Computed properties of Ru2Cu2ZnCd3 (Fmmm)

This crystal was modelled from RuCuZn2 (P4/mmm) by replacing 75% of the Zn by Cd in an ordered pattern.

The DFT code relaxed the cell in r2SCAN, with the DFT code's soft PAW datasets, plane waves to 500 eV, Gaussian smearing of 0.1 eV. A copy was also relaxed with PBEsol and the machine-learned potential PET-OMat-S.

Computing times, on virtual CPUs of a shared Intel Xeon server
Method | k-points | One run
r2SCAN | 9×9×9 | 2 min on 4 CPUs
PBEsol | 9×9×9 | 3.2 min on 2 CPUs
PET-OMat-S | n/a | under 1 s on 1 CPU
PBEsol+DMFT (w2dynamics) | 8×8×8 | not given
One run is the wall time to compute the 8-atom cell from scratch, at fixed geometry with those k-points, plus any analysis of its bands, orbitals and charges, which differs between methods. DMFT's k-points and times are for primitive cells, which can have fewer atoms, and one run covers its bands and all the iterations of its loop.

r2SCAN tends to overstate a metal's moments. The density of states is a broadened average over interpolated bands, and can be 20% or more from the value at the Fermi level itself. The spins were started parallel, and another order may lie lower.

The crystal is orthorhombic (Fmmm). Its primitive cell in fractional coordinates:
a, b, c = 5.494, 5.581, 5.494 Å; α, β, γ = 61.75°, 92.21°, 61.75°
Cu 0 0.5 0.5
Cu 0.5 0.5 0
Cd 0 0.5 0
Cd 0.5 0.5 0.5
Cd 0 0 0.5
Zn 0.5 0 0
Ru 0 0 0
Ru 0.5 0 0.5

At 0 K, r2SCAN finds no imaginary vibration at the zone centre, though PET-OMat-S finds a vibration that is very soft or unstable. In r2SCAN it is unstable against its elements.

Property | r2SCAN | PBEsol | PET-OMat-S
Formation energy (eV/atom) | 0.134 | 0.173 | 0.180
Spin moment per atom (μB) | 0.23 | 0.10 | n/a
Volume per atom (Å³) | 15.38 | 14.95 | 15.82
Bulk modulus (GPa) | n/a | 147 | 125
Density of states within 0.4 eV of E_F (states/eV per atom) | 0.27 | 0.58 | n/a
Shear modulus (GPa) | n/a | 46 | 41
Debye temperature from elasticity (K) | n/a | 288 | 275

It has no band gap in r2SCAN. Dynamical mean-field theory (PBEsol+DMFT in w2dynamics; U = 4.7 eV and J = 0.62 eV on Ru d) describes the paramagnet at 600 K. Such results depend on U and J. The paramagnet is a Fermi liquid. It has a mass enhancement of 1.5 and no large unscreened d moment.